Computed properties of BaMgCu (P-6m2)

This crystal was built from BaMgAg (P-6m2) by replacing Ag by Cu.

Method
Our DFT code relaxed the cell in r2SCAN, with our DFT code's soft PAW datasets, plane waves to 500 eV, Gaussian smearing of 0.1 eV. A copy was also relaxed with the hybrid HSE06 (our DFT code).

Computing times, on virtual CPUs of a shared AMD EPYC server
Method | k-points | One run
r2SCAN (our DFT code) | 9×9×9 | 41 s on 1 CPU
revTPSS (VASP) | 9×9×9 | not given
HSE06 (our DFT code) | 7×7×7 | 59 s on 2 CPUs
One run is the wall time to compute the 3-atom cell from scratch, at fixed geometry with those k-points, plus any analysis of its bands, orbitals and charges, which differs between methods.

The plasma energy is the unscreened one, from the bands' slopes on the Fermi surface, which was sampled on a fine grid of its own, and not on the k-mesh. It is not the plasmon's energy, which is shifted by transitions between bands. Among metals that have been measured, Drude fits to optical data mostly come within 10% of such values for simple and noble metals. They are up to about 40% lower for transition metals and their compounds, and lower still for strongly correlated ones. The mean over directions is a root mean square. The product ρλ of resistivity and mean free path follows from the Fermi surface alone, which was sampled on a fine grid of its own, and not on the k-mesh. It assumes one mean free path λ for all electrons, and gives neither ρ nor λ by itself. The smaller it is, the less resistivity a thin film's or wire's surfaces add. As a guide to real films it is rough: among metals that have been measured, fits to resistivity against thickness match it for some, and are larger for most, at times tenfold. The mean over directions is a harmonic one. HSE06 tends to make a metal's bands too wide and its moments too large, so a GGA is often nearer to measurement.

Properties
Property | r2SCAN | HSE06
Formation energy (eV/atom) | 0.070 | 0.019
Volume per atom (Å³) | 31.03 | 31.78
Drude plasma energy (mean over directions), in eV | 4.20 | n/a
Resistivity times mean free path, ρλ (mean over directions), in 10⁻¹⁶ Ω m² | 18.1 | n/a

It has no band gap in r2SCAN. It has none in HSE06 either. Local-orbital BLYP in the program SIESTA disagrees on the formation energy, giving −0.164 eV/atom. LDA in the program VASP disagrees on the volume per atom, giving 27.79 Å³.

Stability
At 0 K, r2SCAN finds no imaginary vibration at the zone centre, though PBEsol in our DFT code finds an imaginary vibration in a supercell of 648 atoms, which may only come from too few k-points. In r2SCAN it is unstable against its elements.

Structure
The crystal is hexagonal (P-6m2). Its primitive cell in extended XYZ format, in Å:
3
Lattice="4.7276 0 0 -2.3638 4.0942 0 0 0 4.8093" pbc="T T T"
Mg 0 2.729 2.405
Cu 2.364 1.365 2.405
Ba 0 0 0